Relaxed structures: Pd9CuBi2

In Pd9CuBi2, one Bi atom in 4 was replaced by Sb or Pb. All runs used one cell of 24 atoms, in which the atoms and the lattice relaxed.

Pd9CuBi2 (P4/mmm), relaxed in r2SCAN+SOC:
{"group": "P4/mmm", "cell": {"a": 4.041, "c": 11.905}, "sites": [["Bi", "2h", 0.5, 0.5, 0.3179], ["Cu", "1c", 0.5, 0.5, 0], ["Pd", "1a", 0, 0, 0], ["Pd", "2e", 0, 0.5, 0.5], ["Pd", "2g", 0, 0, 0.3311], ["Pd", "4i", 0, 0.5, 0.1517]]}

Pd9CuBi2 (P4/mmm), relaxed in HSE06:
{"group": "P4/mmm", "cell": {"a": 4.042, "c": 11.866}, "sites": [["Bi", "2h", 0.5, 0.5, 0.3183], ["Cu", "1c", 0.5, 0.5, 0], ["Pd", "1a", 0, 0, 0], ["Pd", "2e", 0, 0.5, 0.5], ["Pd", "2g", 0, 0, 0.3318], ["Pd", "4i", 0, 0.5, 0.1552]]}

Pd9CuBi2 (P4/mmm), relaxed in HSE12:
{"group": "P4/mmm", "cell": {"a": 4.037, "c": 11.86}, "sites": [["Bi", "2h", 0.5, 0.5, 0.3181], ["Cu", "1c", 0.5, 0.5, 0], ["Pd", "1a", 0, 0, 0], ["Pd", "2e", 0, 0.5, 0.5], ["Pd", "2g", 0, 0, 0.3321], ["Pd", "4i", 0, 0.5, 0.1561]]}

Sb substituting for Bi in Pd9CuBi2 (P4/mmm), 1 in 4, relaxed in r2SCAN:
{"group": "I4mm", "cell": {"a": 5.703, "c": 23.659}, "sites": [["Bi", "2a", 0, 0, 0.3415], ["Bi", "2a", 0, 0, 0.6599], ["Bi", "2a", 0, 0, 0.8392], ["Cu", "2a", 0, 0, 0.0003], ["Cu", "2a", 0, 0, 0.5013], ["Pd", "4b", 0, 0.5, 0.0009], ["Pd", "4b", 0, 0.5, 0.1649], ["Pd", "4b", 0, 0.5, 0.3338], ["Pd", "8c", 0.2466, 0.2466, 0.2482], ["Pd", "8c", 0.2473, 0.2473, 0.0777], ["Pd", "8c", 0.2495, 0.2495, 0.9242], ["Sb", "2a", 0, 0, 0.1579]]}

Sb substituting for Bi in Pd9CuBi2 (P4/mmm), 1 in 4, relaxed in PBEsol:
{"group": "I4mm", "cell": {"a": 5.65, "c": 23.533}, "sites": [["Bi", "2a", 0, 0, 0.341], ["Bi", "2a", 0, 0, 0.6601], ["Bi", "2a", 0, 0, 0.8391], ["Cu", "2a", 0, 0, 0.0003], ["Cu", "2a", 0, 0, 0.5013], ["Pd", "4b", 0, 0.5, 0.0008], ["Pd", "4b", 0, 0.5, 0.165], ["Pd", "4b", 0, 0.5, 0.3337], ["Pd", "8c", 0.2468, 0.2468, 0.2483], ["Pd", "8c", 0.2474, 0.2474, 0.0777], ["Pd", "8c", 0.2496, 0.2496, 0.9242], ["Sb", "2a", 0, 0, 0.1584]]}

Sb substituting for Bi in Pd9CuBi2 (P4/mmm), 1 in 4, relaxed in r2SCAN+SOC:
{"group": "I4mm", "cell": {"a": 5.701, "c": 23.68}, "sites": [["Bi", "2a", 0, 0, 0.3417], ["Bi", "2a", 0, 0, 0.6598], ["Bi", "2a", 0, 0, 0.8395], ["Cu", "2a", 0, 0, 0.0004], ["Cu", "2a", 0, 0, 0.5013], ["Pd", "4b", 0, 0.5, 0.001], ["Pd", "4b", 0, 0.5, 0.1648], ["Pd", "4b", 0, 0.5, 0.3335], ["Pd", "8c", 0.2465, 0.2465, 0.2481], ["Pd", "8c", 0.2471, 0.2471, 0.0777], ["Pd", "8c", 0.2495, 0.2495, 0.9244], ["Sb", "2a", 0, 0, 0.1582]]}

Sb substituting for Bi in Pd9CuBi2 (P4/mmm), 1 in 4, relaxed in HSE06:
{"group": "I4mm", "cell": {"a": 5.7, "c": 23.637}, "sites": [["Bi", "2a", 0, 0, 0.3414], ["Bi", "2a", 0, 0, 0.6603], ["Bi", "2a", 0, 0, 0.8391], ["Cu", "2a", 0, 0, 0.0004], ["Cu", "2a", 0, 0, 0.5011], ["Pd", "4b", 0, 0.5, 0.0008], ["Pd", "4b", 0, 0.5, 0.1655], ["Pd", "4b", 0, 0.5, 0.3333], ["Pd", "8c", 0.2466, 0.2466, 0.2483], ["Pd", "8c", 0.2475, 0.2475, 0.0793], ["Pd", "8c", 0.2495, 0.2495, 0.9225], ["Sb", "2a", 0, 0, 0.1575]]}

Sb substituting for Bi in Pd9CuBi2 (P4/mmm), 1 in 4, relaxed in HSE12:
{"group": "I4mm", "cell": {"a": 5.692, "c": 23.636}, "sites": [["Bi", "2a", 0, 0, 0.3415], ["Bi", "2a", 0, 0, 0.6603], ["Bi", "2a", 0, 0, 0.8392], ["Cu", "2a", 0, 0, 0.0004], ["Cu", "2a", 0, 0, 0.501], ["Pd", "4b", 0, 0.5, 0.0008], ["Pd", "4b", 0, 0.5, 0.1657], ["Pd", "4b", 0, 0.5, 0.3332], ["Pd", "8c", 0.2466, 0.2466, 0.2484], ["Pd", "8c", 0.2476, 0.2476, 0.0797], ["Pd", "8c", 0.2494, 0.2494, 0.9221], ["Sb", "2a", 0, 0, 0.1573]]}

Pb substituting for Bi in Pd9CuBi2 (P4/mmm), 1 in 4, relaxed in r2SCAN:
{"group": "I4mm", "cell": {"a": 5.718, "c": 23.689}, "sites": [["Bi", "2a", 0, 0, 0.3408], ["Bi", "2a", 0, 0, 0.6591], ["Bi", "2a", 0, 0, 0.8393], ["Cu", "2a", 0, 0, 0.0005], ["Cu", "2a", 0, 0, 0.5004], ["Pb", "2a", 0, 0, 0.1608], ["Pd", "4b", 0, 0.5, 0.0001], ["Pd", "4b", 0, 0.5, 0.1646], ["Pd", "4b", 0, 0.5, 0.3349], ["Pd", "8c", 0.2491, 0.2491, 0.2496], ["Pd", "8c", 0.2493, 0.2493, 0.0761], ["Pd", "8c", 0.2496, 0.2496, 0.9242]]}

Pb substituting for Bi in Pd9CuBi2 (P4/mmm), 1 in 4, relaxed in PBEsol:
{"group": "I4mm", "cell": {"a": 5.66, "c": 23.593}, "sites": [["Bi", "2a", 0, 0, 0.3404], ["Bi", "2a", 0, 0, 0.6595], ["Bi", "2a", 0, 0, 0.839], ["Cu", "2a", 0, 0, 0.0004], ["Cu", "2a", 0, 0, 0.5004], ["Pb", "2a", 0, 0, 0.1609], ["Pd", "4b", 0, 0.5, 0.0001], ["Pd", "4b", 0, 0.5, 0.1647], ["Pd", "4b", 0, 0.5, 0.3349], ["Pd", "8c", 0.2491, 0.2491, 0.2496], ["Pd", "8c", 0.2492, 0.2492, 0.0762], ["Pd", "8c", 0.2496, 0.2496, 0.9241]]}

Pb substituting for Bi in Pd9CuBi2 (P4/mmm), 1 in 4, relaxed in r2SCAN+SOC:
{"group": "I4mm", "cell": {"a": 5.713, "c": 23.725}, "sites": [["Bi", "2a", 0, 0, 0.3408], ["Bi", "2a", 0, 0, 0.6589], ["Bi", "2a", 0, 0, 0.8393], ["Cu", "2a", 0, 0, 0.0005], ["Cu", "2a", 0, 0, 0.5004], ["Pb", "2a", 0, 0, 0.1608], ["Pd", "4b", 0, 0.5, 0.0002], ["Pd", "4b", 0, 0.5, 0.1647], ["Pd", "4b", 0, 0.5, 0.3348], ["Pd", "8c", 0.249, 0.249, 0.0761], ["Pd", "8c", 0.249, 0.249, 0.2495], ["Pd", "8c", 0.2496, 0.2496, 0.9243]]}

Pb substituting for Bi in Pd9CuBi2 (P4/mmm), 1 in 4, relaxed in HSE06:
{"group": "I4mm", "cell": {"a": 5.723, "c": 23.626}, "sites": [["Bi", "2a", 0, 0, 0.3405], ["Bi", "2a", 0, 0, 0.6591], ["Bi", "2a", 0, 0, 0.8394], ["Cu", "2a", 0, 0, 0.0005], ["Cu", "2a", 0, 0, 0.5004], ["Pb", "2a", 0, 0, 0.161], ["Pd", "4b", 0, 0.5, 0.1652], ["Pd", "4b", 0, 0.5, 0.3345], ["Pd", "4b", 0, 0.5, 0.4999], ["Pd", "8c", 0.2496, 0.2496, 0.0778], ["Pd", "8c", 0.2496, 0.2496, 0.2498], ["Pd", "8c", 0.2497, 0.2497, 0.9224]]}

Pb substituting for Bi in Pd9CuBi2 (P4/mmm), 1 in 4, relaxed in HSE12:
{"group": "I4mm", "cell": {"a": 5.714, "c": 23.638}, "sites": [["Bi", "2a", 0, 0, 0.3404], ["Bi", "2a", 0, 0, 0.659], ["Bi", "2a", 0, 0, 0.8395], ["Cu", "2a", 0, 0, 0.0005], ["Cu", "2a", 0, 0, 0.5004], ["Pb", "2a", 0, 0, 0.1611], ["Pd", "4b", 0, 0.5, 0.1655], ["Pd", "4b", 0, 0.5, 0.3343], ["Pd", "4b", 0, 0.5, 0.4999], ["Pd", "8c", 0.2496, 0.2496, 0.0783], ["Pd", "8c", 0.2497, 0.2497, 0.9219], ["Pd", "8c", 0.2498, 0.2498, 0.2498]]}
